Computed properties of Ge4S2SeTe (P21/m)

The starting structure is that of GeSe (Fm-3m), with 1/2 of the Se replaced by S and 1/4 of the Se replaced by Te in one ordered arrangement.

Our DFT code relaxed the cell in PBEsol, with our DFT code's soft PAW datasets, plane waves to 420 eV, Gaussian smearing of 0.02 eV.

Computing times, on virtual CPUs of a shared AMD EPYC server
Method | k-points | One run
PBEsol (our DFT code) | 3×7×2 | 45 s on 1 CPU
r2SCAN (VASP) | 3×7×2 | not given
mBEEF (VASP) | 3×7×2 | not given
HSE06 (our DFT code) | 2×5×2 | 1.8 min on 2 CPUs
One run is the wall time to compute the 16-atom cell from scratch, at fixed geometry with those k-points, plus any analysis of its bands, orbitals and charges, which differs between methods. Semilocal runs correct the energies, forces and stresses of HSE06 (our DFT code) for a coarse k-mesh, and a single run's time leaves them out.

The formation energy's elemental references include the S8 molecule.

Monoclinic, P21/m (No. 11), with a = 7.866 Å, b = 3.920 Å, c = 11.199 Å, β = 91.7°
S 2e (0.137, 3/4, 0.3577), 2e (0.368, 1/4, 0.1251)
Ge 2e (0.108, 3/4, 0.6346), 2e (0.149, 3/4, 0.1326), 2e (0.365, 1/4, 0.8795), 2e (0.353, 1/4, 0.3574)
Se 2e (0.872, 1/4, 0.1291)
Te 2e (0.367, 1/4, 0.6222)

The polar vibrations of monochalcogenides of Ge, Sn or Pb are sensitive to the pseudopotential, the basis and, with a narrow gap or none, the k-mesh. Under one functional, two programs can differ on them by tens of cm⁻¹, and even on whether the cell is stable, so a difference between methods needn't come from the functional. At 0 K, PBEsol finds it unstable, with imaginary vibration at the zone centre (down to 72i cm⁻¹).

Formation energy (eV/atom): PBEsol gives −0.202
Volume per atom (Å³): PBEsol gives 21.57
Bulk modulus (GPa): PBEsol gives 41
Shear modulus (GPa): PBEsol gives 27
Debye temperature from elasticity (K): PBEsol gives 264
Highest TO phonon at Γ (cm⁻¹): PBEsol gives 213

The machine-learned potential PET-MAD-S 1.6 has no result, as it relaxes the parent to another structure.